Relaxed structures: Sr

In pure Sr, a fraction x of the Sr atoms was replaced by Mg. Every composition used one cell of 8 atoms, and the atoms and the lattice relaxed.

Sr7Mg (P-6m2), relaxed in PBE (GPAW):
{"group": "P-6m2", "cell": {"a": 8.313, "c": 6.735}, "sites": [["Mg", "1f", "2/3", "1/3", 0.5], ["Sr", "1a", 0, 0, 0], ["Sr", "3j", 0.5041, 0.0083, 0], ["Sr", "3k", 0.1664, 0.3328, 0.5]]}

Sr7Mg (P-6m2), relaxed in LDA (SIESTA):
{"group": "P-6m2", "cell": {"a": 7.871, "c": 6.387}, "sites": [["Mg", "1a", 0, 0, 0], ["Sr", "1f", "2/3", "1/3", 0.5], ["Sr", "3j", 0.5001, 0.0001, 0], ["Sr", "3k", 0.1624, 0.3248, 0.5]]}

SrMg (Cmmm), relaxed in r2SCAN (VASP):
{"group": "Cmmm", "cell": {"a": 5.91, "b": 5.922, "c": 4.221}, "sites": [["Mg", "2c", 0, 0.5, 0.5], ["Sr", "2a", 0, 0, 0]]}

SrMg (Cmmm), relaxed in PBE (GPAW):
{"group": "Cmmm", "cell": {"a": 5.904, "b": 5.912, "c": 4.207}, "sites": [["Mg", "2c", 0, 0.5, 0.5], ["Sr", "2a", 0, 0, 0]]}

SrMg3 (P63/mmc), relaxed in r2SCAN (VASP):
{"group": "P6_3/mmc", "cell": {"a": 7.193, "c": 5.355}, "sites": [["Mg", "6h", 0.1483, 0.2966, 0.75], ["Sr", "2c", "1/3", "2/3", 0.25]]}

SrMg3 (P63/mmc), relaxed in PBE (GPAW):
{"group": "P6_3/mmc", "cell": {"a": 7.18, "c": 5.384}, "sites": [["Mg", "6h", 0.1496, 0.2992, 0.25], ["Sr", "2d", "1/3", "2/3", 0.75]]}

SrMg3 (P63/mmc), relaxed in LDA (SIESTA):
{"group": "P6_3/mmc", "cell": {"a": 7.002, "c": 5.241}, "sites": [["Mg", "6h", 0.1517, 0.3035, 0.75], ["Sr", "2c", "1/3", "2/3", 0.25]]}
